Computed properties of NbCoAl2 (I-4m2)

NbCoAl2 was derived from NbNiAl2 (I-4m2; itself made from NbAl3 by substitution) by replacing Ni by Co.

How was it computed?
We optimised the atoms and lattice with plane-wave PBEsol in VASP, keeping the symmetry. For comparison we relaxed it with the machine-learned potential MACE-MPA-0, r2SCAN (our DFT code) and revPBE (our DFT code).

Computing times, on virtual CPUs of a shared Intel Xeon (Granite Rapids) server
Method | k-points | One run
PBEsol (VASP) | 10×10×10 | not given
revPBE (our DFT code) | 10×10×10 | 87 s on 1 CPU
r2SCAN (our DFT code) | 10×10×10 | 23 s on 1 CPU
MACE-MPA-0 | n/a | under 1 s on 1 CPU
One run is the wall time to compute the 4-atom cell from scratch, at fixed geometry with those k-points, plus any analysis of its bands, orbitals and charges, which differs between methods.

A machine-learned potential finds that this structure, once disturbed, distorts and gains at least 31 meV per atom. The density of states is a broadened average over interpolated bands, and can be 20% or more from the value at the Fermi level itself. The properties listed below are for a state with no moment on Co. The Fermi velocity is from interpolated bands, which at times puts it 10 to 20% too low.

Where are the atoms?
The crystal is tetragonal (I-4m2). Its primitive cell in extended XYZ format, in Å:
4
Lattice="0 -3.8072 0 -3.8072 0 0 1.9036 -1.9036 -3.9053" pbc="T T T"
Al -1.904 -1.904 0
Al 0 -1.904 -1.953
Co -1.904 -3.807 -1.953
Nb 0 0 0

What does the calculation predict?
Formation energy (eV/atom): PBEsol gives −0.230, MACE-MPA-0 gives −0.237, r2SCAN gives −0.183, revPBE gives −0.223
Volume per atom (Å³): PBEsol gives 14.15, MACE-MPA-0 gives 14.73, r2SCAN gives 14.31, revPBE gives 14.81
Bulk modulus (GPa): MACE-MPA-0 gives 145
Density of states at E_F (states/eV per atom): PBEsol gives 0.76, r2SCAN gives 0.69, revPBE gives 0.80
Mean Fermi velocity (10⁵ m/s): PBEsol gives 2.6, r2SCAN gives 2.9, revPBE gives 2.6

It has no band gap in PBEsol, and the states at the Fermi level are mainly Co d and Nb d.

What is known of its stability?
At 0 K, MACE-MPA-0 finds it unstable, with imaginary vibration in a supercell of 32 atoms (down to 77i cm⁻¹).